Relaxed structures: RhPd6Ni

In RhPd6Ni, one Rh atom in 4 was replaced by Co or Cu. All runs used one cell of 32 atoms, in which the atoms and the lattice relaxed.

RhPd6Ni (P4/mmm), spin-polarized, relaxed in PBEsol:
{"group": "P4/mmm", "cell": {"a": 3.824, "c": 7.656}, "sites": [["Ni", "1a", 0, 0, 0], ["Pd", "1c", 0.5, 0.5, 0], ["Pd", "1d", 0.5, 0.5, 0.5], ["Pd", "4i", 0, 0.5, 0.2457], ["Rh", "1b", 0, 0, 0.5]]}

RhPd6Ni (P4/mmm), spin-polarized, relaxed in r2SCAN (doubtful):
{"group": "P4/mmm", "cell": {"a": 3.857, "c": 7.741}, "sites": [["Ni", "1a", 0, 0, 0], ["Pd", "1c", 0.5, 0.5, 0], ["Pd", "1d", 0.5, 0.5, 0.5], ["Pd", "4i", 0, 0.5, 0.2458], ["Rh", "1b", 0, 0, 0.5]]}

Co substituting for Rh in RhPd6Ni (P4/mmm), 1 in 4, spin-polarized, relaxed in PBEsol:
{"group": "I4/mmm", "cell": {"a": 7.631, "c": 15.304}, "sites": [["Co", "2a", 0, 0, 0], ["Ni", "4d", 0, 0.5, 0.25], ["Ni", "4e", 0, 0, 0.2505], ["Pd", "8f", 0.25, 0.25, 0.25], ["Pd", "8h", 0.2478, 0.2478, 0], ["Pd", "16n", 0, 0.2478, 0.1262], ["Pd", "16n", 0, 0.2509, 0.3732], ["Rh", "2b", 0, 0, 0.5], ["Rh", "4c", 0, 0.5, 0]]}

Co substituting for Rh in RhPd6Ni (P4/mmm), 1 in 4, spin-polarized, relaxed in r2SCAN (doubtful):
{"group": "I4/mmm", "cell": {"a": 7.706, "c": 15.475}, "sites": [["Co", "2a", 0, 0, 0], ["Ni", "4d", 0, 0.5, 0.25], ["Ni", "4e", 0, 0, 0.2501], ["Pd", "8f", 0.25, 0.25, 0.25], ["Pd", "8h", 0.2491, 0.2491, 0], ["Pd", "16n", 0, 0.2479, 0.1256], ["Pd", "16n", 0, 0.2502, 0.3732], ["Rh", "2b", 0, 0, 0.5], ["Rh", "4c", 0, 0.5, 0]]}

Cu substituting for Rh in RhPd6Ni (P4/mmm), 1 in 4, spin-polarized, relaxed in PBEsol:
{"group": "I4/mmm", "cell": {"a": 7.634, "c": 15.305}, "sites": [["Cu", "2a", 0, 0, 0], ["Ni", "4d", 0, 0.5, 0.25], ["Ni", "4e", 0, 0, 0.25], ["Pd", "8f", 0.25, 0.25, 0.25], ["Pd", "8h", 0.2494, 0.2494, 0], ["Pd", "16n", 0, 0.2489, 0.1266], ["Pd", "16n", 0, 0.2508, 0.3728], ["Rh", "2b", 0, 0, 0.5], ["Rh", "4c", 0, 0.5, 0]]}

Cu substituting for Rh in RhPd6Ni (P4/mmm), 1 in 4, spin-polarized, relaxed in r2SCAN (doubtful):
{"group": "I4/mmm", "cell": {"a": 7.705, "c": 15.44}, "sites": [["Cu", "2a", 0, 0, 0], ["Ni", "4d", 0, 0.5, 0.25], ["Ni", "4e", 0, 0, 0.2501], ["Pd", "8f", 0.25, 0.25, 0.25], ["Pd", "8h", 0.2488, 0.2488, 0], ["Pd", "16n", 0, 0.2492, 0.1267], ["Pd", "16n", 0, 0.2506, 0.3727], ["Rh", "2b", 0, 0, 0.5], ["Rh", "4c", 0, 0.5, 0]]}
